Crystal record: NbWAgCu (Pmm2)

This crystal was derived from NbWIrCu (Pmm2; itself made from WIr by substitution) by replacing Ir by Ag.

The geometry is from r2SCAN (our DFT code, 500 eV cutoff) under symmetry constraints. Single-point runs followed with the hybrid HSE06 (our DFT code). Values from PBEsol (our DFT code) and the machine-learned potential PET-OMat-S follow a separate relaxation.

Computing times, on virtual CPUs of a shared AMD EPYC server
Method | k-points | One run
r2SCAN (our DFT code) | 15×9×8 | 98 s on 1 CPU
r2SCAN (VASP) | 15×9×8 | not given
PBEsol (our DFT code) | 15×9×8 | 60 s on 1 CPU
MS-B86bl (VASP) | 15×9×8 | not given
HSE06 (our DFT code) | 12×7×7 | 81 s on 4 CPUs
HSEsol (our DFT code) | 12×7×7 | 76 s on 4 CPUs
PET-OMat-S | n/a | under 1 s on 1 CPU
One run is the wall time to compute the 4-atom cell from scratch, at fixed geometry with those k-points, plus any analysis of its bands, orbitals and charges, which differs between methods.

A machine-learned potential finds that this structure, once disturbed, distorts and gains at least 82 meV per atom. The Fermi velocity is from interpolated bands, which at times puts it 10 to 20% too low. HSE06 tends to make a metal's bands too wide and its moments too large, so a GGA is often nearer to measurement. The density of states is a broadened average over interpolated bands, and can be 20% or more from the value at the Fermi level itself.

data_NbWAgCu
_symmetry_space_group_name_H-M 'Pmm2'
_symmetry_Int_Tables_number 25
_cell_length_a 2.718
_cell_length_b 4.56
_cell_length_c 5.044
_cell_angle_alpha 90
_cell_angle_beta 90
_cell_angle_gamma 90
loop_
_atom_site_label
_atom_site_fract_x
_atom_site_fract_y
_atom_site_fract_z
Cu1 0.5 0.5 0.3549
Nb1 0 0 0.149
W1 0 0.5 0.8578
Ag1 0.5 0 0.6382

Formation energy (eV/atom): r2SCAN gives 0.437, PBEsol gives 0.387, PET-OMat-S gives 0.421
Volume per atom (Å³): r2SCAN gives 15.63, PBEsol gives 15.29, PET-OMat-S gives 15.98
Density of states at E_F (states/eV per atom): r2SCAN gives 0.63, HSE06 gives 0.50, PBEsol gives 0.71
Highest phonon at Γ (cm⁻¹): PBEsol gives 244, PET-OMat-S gives 237
Mean Fermi velocity (10⁵ m/s): r2SCAN gives 4.5, HSE06 gives 5.3, PBEsol gives 4.2

It has no band gap in r2SCAN, and the states at the Fermi level are mainly W d and Nb d. It has none in HSE06 or HSEsol either.

At 0 K, PBEsol finds it unstable, with imaginary vibration at the zone centre (down to 93i cm⁻¹). In r2SCAN it is unstable against its elements.